Relaxed structures: Fe3Se4

In Fe3Se4, every Se atom was replaced by S or Te. Each began in the structure of Fe3Se4, and the atoms and the lattice relaxed within its symmetry.

Fe3S4 (C2/m), spin-polarized, relaxed in PBEsol (VASP):
{"group": "C2/m", "cell": {"a": 10.838, "b": 3.273, "c": 5.522, "beta": 116.3}, "sites": [["Fe", "2a", 0, 0, 0], ["Fe", "4i", 0.2298, 0.5, 0.6886], ["S", "4i", 0.1058, 0, 0.4483], ["S", "4i", 0.1376, 0.5, 0.9821]]}

Fe3S4 (C2/m), held on the lattice of Fe3Se4, spin-polarized, relaxed in PBEsol (VASP):
{"group": "C2/m", "cell": {"a": 11.783, "b": 3.432, "c": 5.92, "beta": 117.0}, "sites": [["Fe", "2a", 0, 0, 0], ["Fe", "4i", 0.2337, 0.5, 0.6877], ["S", "4i", 0.1191, 0, 0.4438], ["S", "4i", 0.1376, 0.5, 0.9862]]}
